Relaxed structures: V7Ni

In V7Ni, every V atom was replaced by Ti or Ta. Each began in the structure of V7Ni, and the atoms and the lattice relaxed within its symmetry.

V7Ni (I4/mmm), relaxed in PBEsol (VASP):
{"group": "I4/mmm", "cell": {"a": 4.135, "c": 11.758}, "sites": [["Ni", "2b", 0, 0, 0.5], ["V", "2a", 0, 0, 0], ["V", "4e", 0, 0, 0.2459], ["V", "8g", 0, 0.5, 0.1256]]}

V7Ni (I4/mmm), relaxed in BEEF-vdW (VASP):
{"group": "I4/mmm", "cell": {"a": 4.192, "c": 11.925}, "sites": [["Ni", "2b", 0, 0, 0.5], ["V", "2a", 0, 0, 0], ["V", "4e", 0, 0, 0.2459], ["V", "8g", 0, 0.5, 0.1258]]}

V7Ni (I4/mmm), relaxed in WC (SIESTA):
{"group": "I4/mmm", "cell": {"a": 4.15, "c": 11.8}, "sites": [["Ni", "2b", 0, 0, 0.5], ["V", "2a", 0, 0, 0], ["V", "4e", 0, 0, 0.2459], ["V", "8g", 0, 0.5, 0.1256]]}

Ti7Ni (I4/mmm), unstable to distortion according to a learned potential, relaxed in PBEsol (VASP):
{"group": "I4/mmm", "cell": {"a": 4.431, "c": 12.618}, "sites": [["Ni", "2b", 0, 0, 0.5], ["Ti", "2a", 0, 0, 0], ["Ti", "4e", 0, 0, 0.2436], ["Ti", "8g", 0, 0.5, 0.115]]}

Ti7Ni (I4/mmm), unstable to distortion according to a learned potential, relaxed in LDA (GPAW):
{"group": "I4/mmm", "cell": {"a": 4.349, "c": 12.582}, "sites": [["Ni", "2b", 0, 0, 0.5], ["Ti", "2a", 0, 0, 0], ["Ti", "4e", 0, 0, 0.2439], ["Ti", "8g", 0, 0.5, 0.1156]]}

Ti7Ni (I4/mmm), unstable to distortion according to a learned potential, relaxed in BEEF-vdW (VASP):
{"group": "I4/mmm", "cell": {"a": 4.506, "c": 12.748}, "sites": [["Ni", "2b", 0, 0, 0.5], ["Ti", "2a", 0, 0, 0], ["Ti", "4e", 0, 0, 0.2434], ["Ti", "8g", 0, 0.5, 0.1156]]}

Ta7Ni (I4/mmm), relaxed in LDA (GPAW):
{"group": "I4/mmm", "cell": {"a": 4.503, "c": 12.903}, "sites": [["Ni", "2b", 0, 0, 0.5], ["Ta", "2a", 0, 0, 0], ["Ta", "4e", 0, 0, 0.2471], ["Ta", "8g", 0, 0.5, 0.1218]]}

Ta7Ni (I4/mmm), relaxed in BEEF-vdW (VASP):
{"group": "I4/mmm", "cell": {"a": 4.59, "c": 13.273}, "sites": [["Ni", "2b", 0, 0, 0.5], ["Ta", "2a", 0, 0, 0], ["Ta", "4e", 0, 0, 0.2466], ["Ta", "8g", 0, 0.5, 0.1218]]}

Ta7Ni (I4/mmm), relaxed in WC (SIESTA):
{"group": "I4/mmm", "cell": {"a": 4.542, "c": 13.075}, "sites": [["Ni", "2b", 0, 0, 0.5], ["Ta", "2a", 0, 0, 0], ["Ta", "4e", 0, 0, 0.247], ["Ta", "8g", 0, 0.5, 0.1217]]}

Ta7Ni (I4/mmm), held on the lattice of V7Ni, relaxed in r2SCAN (VASP):
{"group": "I4/mmm", "cell": {"a": 4.166, "c": 11.856}, "sites": [["Ni", "2b", 0, 0, 0.5], ["Ta", "2a", 0, 0, 0], ["Ta", "4e", 0, 0, 0.2497], ["Ta", "8g", 0, 0.5, 0.1213]]}

Ta7Ni (I4/mmm), held on the lattice of V7Ni, relaxed in PBEsol (VASP):
{"group": "I4/mmm", "cell": {"a": 4.135, "c": 11.757}, "sites": [["Ni", "2b", 0, 0, 0.5], ["Ta", "2a", 0, 0, 0], ["Ta", "4e", 0, 0, 0.25], ["Ta", "8g", 0, 0.5, 0.1213]]}

Ta7Ni (I4/mmm), held on the lattice of V7Ni, relaxed in LDA (GPAW):
{"group": "I4/mmm", "cell": {"a": 4.096, "c": 11.637}, "sites": [["Ni", "2b", 0, 0, 0.5], ["Ta", "2a", 0, 0, 0], ["Ta", "4e", 0, 0, 0.2501], ["Ta", "8g", 0, 0.5, 0.1214]]}

Ta7Ni (I4/mmm), held on the lattice of V7Ni, relaxed in BEEF-vdW (VASP):
{"group": "I4/mmm", "cell": {"a": 4.192, "c": 11.926}, "sites": [["Ni", "2b", 0, 0, 0.5], ["Ta", "2a", 0, 0, 0], ["Ta", "4e", 0, 0, 0.2495], ["Ta", "8g", 0, 0.5, 0.1213]]}
